Relaxed structures: AgAl

One point defect at a time was put into AgAl: Al vacancy; Ag-on-Al antisite; Ag vacancy. The perfect cell has 32 atoms. Its lattice was held, and the atoms relaxed.

A neutral Al vacancy in AgAl (R-3m), 32-atom cell, relaxed in PBE (VASP):
{"group": "R-3m", "cell": {"a": 11.846, "c": 13.387}, "sites": [["Ag", "3a", 0, 0, 0], ["Ag", "9e", 0, 0.5, 0], ["Ag", "18f", 0, 0.2495, 0], ["Ag", "18h", 0.0834, 0.1668, 0.6651], ["Al", "9d", 0, 0.5, 0.5], ["Al", "18g", 0, 0.2485, 0.5], ["Al", "18h", 0.0819, 0.1638, 0.1673]]}

A neutral Ag-on-Al antisite in AgAl (R-3m), 32-atom cell, relaxed in PBE (VASP):
{"group": "R-3m", "cell": {"a": 11.846, "c": 13.387}, "sites": [["Ag", "3a", 0, 0, 0], ["Ag", "3b", 0, 0, 0.5], ["Ag", "9e", 0, 0.5, 0], ["Ag", "18f", 0, 0.2501, 0], ["Ag", "18h", 0.0844, 0.1687, 0.6719], ["Al", "9d", 0, 0.5, 0.5], ["Al", "18g", 0, 0.2489, 0.5], ["Al", "18h", 0.0838, 0.1677, 0.1651]]}

A neutral Ag vacancy in AgAl (R-3m), 32-atom cell, relaxed in PBE (VASP):
{"group": "R-3m", "cell": {"a": 11.846, "c": 13.387}, "sites": [["Ag", "9e", 0, 0.5, 0], ["Ag", "18f", 0, 0.2458, 0], ["Ag", "18h", 0.084, 0.1681, 0.6656], ["Al", "3b", 0, 0, 0.5], ["Al", "9d", 0, 0.5, 0.5], ["Al", "18g", 0, 0.2501, 0.5], ["Al", "18h", 0.0821, 0.1641, 0.1651]]}
